Relaxed structures: SnGe2Si3N8

In SnGe2Si3N8, one Ge atom in 4 (4-fold site) was replaced by Sb, Pb or Bi. All runs used one cell of 28 atoms, in which the atoms and the lattice relaxed.

Sb substituting for Ge (4-fold site) in SnGe2Si3N8 (R3m), 1 in 4, relaxed in r2SCAN:
28
Lattice="-2.8855 -4.9978 0 2.8855 -4.9978 0 -2.8855 -1.6659 9.6351" pbc="T T T"
N 0 -6.664 0.342
N -1.627 -4.271 0.405
N 1.627 -4.271 0.405
N 0 -1.453 0.405
Sb 0 -3.332 1.21
Ge -2.885 -4.998 1.818
Sn 0 -6.664 2.398
N 0 -8.532 3.151
N -1.618 -5.729 3.151
N 1.618 -5.729 3.151
N 0 -3.332 3.424
Si -1.432 -9.169 4.257
Si -2.885 -6.651 4.257
Si -1.453 -4.171 4.257
N -2.885 -4.998 5.182
N -1.539 -7.552 5.355
N 0 -4.887 5.355
N -1.346 -2.554 5.355
Ge 0 -6.664 6.026
Ge -2.885 -8.33 6.628
Sn -2.885 -4.998 7.208
N 0 -6.664 7.944
N -1.615 -9.063 7.954
N -2.885 -6.863 7.954
N -1.27 -4.065 7.954
Si -2.885 -9.988 8.978
Si -4.322 -7.5 8.978
Si -1.449 -7.5 8.978

Sb substituting for Ge (4-fold site) in SnGe2Si3N8 (R3m), 1 in 4, relaxed in PBEsol:
28
Lattice="-2.8882 -5.0026 0 2.8882 -5.0026 0 -2.8882 -1.6675 9.64" pbc="T T T"
N 0 -6.67 0.341
N -1.63 -4.276 0.407
N 1.63 -4.276 0.407
N 0 -1.453 0.407
Sb 0 -3.335 1.219
Ge -2.888 -5.003 1.819
Sn 0 -6.67 2.398
N 0 -8.541 3.156
N -1.62 -5.735 3.156
N 1.62 -5.735 3.156
N 0 -3.335 3.415
Si -1.434 -9.177 4.26
Si -2.888 -6.658 4.26
Si -1.455 -4.175 4.26
N -2.888 -5.003 5.186
N -1.542 -7.56 5.35
N 0 -4.89 5.35
N -1.347 -2.558 5.35
Ge 0 -6.67 6.028
Ge -2.888 -8.338 6.629
Sn -2.888 -5.003 7.214
N -1.617 -9.072 7.96
N -2.888 -6.869 7.96
N 0 -6.67 7.951
N -1.272 -4.069 7.96
Si -2.888 -9.999 8.984
Si -4.327 -7.507 8.984
Si -1.449 -7.507 8.984

Pb substituting for Ge (4-fold site) in SnGe2Si3N8 (R3m), 1 in 4, relaxed in r2SCAN:
28
Lattice="-2.9008 -5.0243 0 2.9008 -5.0243 0 -2.9008 -1.6748 9.5613" pbc="T T T"
N 0 -6.699 0.361
N -1.666 -4.311 0.405
N 1.666 -4.311 0.405
N 0 -1.426 0.405
Pb 0 -3.35 1.213
Ge -2.901 -5.024 1.779
Sn 0 -6.699 2.403
N 0 -8.581 3.124
N -1.63 -5.758 3.124
N 1.63 -5.758 3.124
N 0 -3.35 3.346
Si -1.432 -9.222 4.219
Si -2.901 -6.678 4.219
Si -1.468 -4.197 4.219
N -2.901 -5.024 5.154
N -1.553 -7.596 5.302
N 0 -4.906 5.302
N -1.348 -2.571 5.302
Ge 0 -6.699 5.964
Ge -2.901 -8.374 6.586
Sn -2.901 -5.024 7.182
N -1.627 -9.109 7.9
N -2.901 -6.903 7.9
N 0 -6.699 7.857
N -1.274 -4.085 7.9
Si -2.901 -10.045 8.923
Si -4.348 -7.538 8.923
Si -1.453 -7.538 8.923

Pb substituting for Ge (4-fold site) in SnGe2Si3N8 (R3m), 1 in 4, relaxed in PBEsol:
28
Lattice="-2.9032 -5.0285 0 2.9032 -5.0285 0 -2.9032 -1.6762 9.5706" pbc="T T T"
N 0 -6.705 0.36
N -1.666 -4.314 0.405
N 1.666 -4.314 0.405
N 0 -1.428 0.405
Pb 0 -3.352 1.214
Ge -2.903 -5.028 1.783
Sn 0 -6.705 2.404
N 0 -8.589 3.131
N -1.632 -5.763 3.131
N 1.632 -5.763 3.131
N 0 -3.352 3.347
Si -1.435 -9.229 4.224
Si -2.903 -6.685 4.224
Si -1.468 -4.2 4.224
N -2.903 -5.028 5.16
N -1.555 -7.602 5.303
N 0 -4.909 5.303
N -1.349 -2.574 5.303
Ge 0 -6.705 5.97
Ge -2.903 -8.381 6.59
Sn -2.903 -5.028 7.19
N -1.628 -9.117 7.909
N -2.903 -6.909 7.909
N 0 -6.705 7.868
N -1.275 -4.088 7.909
Si -2.903 -10.055 8.932
Si -4.353 -7.544 8.932
Si -1.454 -7.544 8.932

Bi substituting for Ge (4-fold site) in SnGe2Si3N8 (R3m), 1 in 4, spin-polarized, relaxed in r2SCAN:
28
Lattice="-2.9018 -5.026 0 2.9018 -5.026 0 -2.9018 -1.6753 9.6519" pbc="T T T"
N 0 -6.701 0.351
N -1.677 -4.319 0.377
N 1.677 -4.319 0.377
N 0 -1.414 0.377
Bi 0 -3.351 1.236
Ge -2.902 -5.026 1.799
Sn 0 -6.701 2.413
N 0 -8.584 3.154
N -1.63 -5.76 3.154
N 1.63 -5.76 3.154
N 0 -3.351 3.48
Si -1.437 -9.222 4.276
Si -2.902 -6.686 4.276
Si -1.465 -4.196 4.276
N -2.902 -5.026 5.199
N -1.545 -7.593 5.37
N 0 -4.917 5.37
N -1.357 -2.567 5.37
Ge 0 -6.701 6.034
Ge -2.902 -8.377 6.644
Sn -2.902 -5.026 7.235
N 0 -6.701 7.924
N -1.627 -9.113 7.968
N -2.902 -6.904 7.968
N -1.275 -4.087 7.968
Si -2.902 -10.052 8.987
Si -4.353 -7.539 8.987
Si -1.451 -7.539 8.987

Bi substituting for Ge (4-fold site) in SnGe2Si3N8 (R3m), 1 in 4, spin-polarized, relaxed in PBEsol:
28
Lattice="-2.9044 -5.0306 0 2.9044 -5.0306 0 -2.9044 -1.6769 9.6581" pbc="T T T"
N 0 -6.707 0.349
N -1.68 -4.324 0.379
N 1.68 -4.324 0.379
N 0 -1.413 0.379
Bi 0 -3.354 1.239
Ge -2.904 -5.031 1.803
Sn 0 -6.707 2.415
N 0 -8.592 3.16
N -1.632 -5.765 3.16
N 1.632 -5.765 3.16
N 0 -3.354 3.475
Si -1.439 -9.23 4.279
Si -2.904 -6.692 4.279
Si -1.465 -4.2 4.279
N -2.904 -5.031 5.204
N -1.548 -7.601 5.367
N 0 -4.921 5.367
N -1.357 -2.57 5.367
Ge 0 -6.707 6.037
Ge -2.904 -8.384 6.645
Sn -2.904 -5.031 7.241
N 0 -6.707 7.932
N -1.628 -9.121 7.975
N -2.904 -6.91 7.975
N -1.276 -4.091 7.975
Si -2.904 -10.061 8.994
Si -4.357 -7.546 8.994
Si -1.452 -7.546 8.994
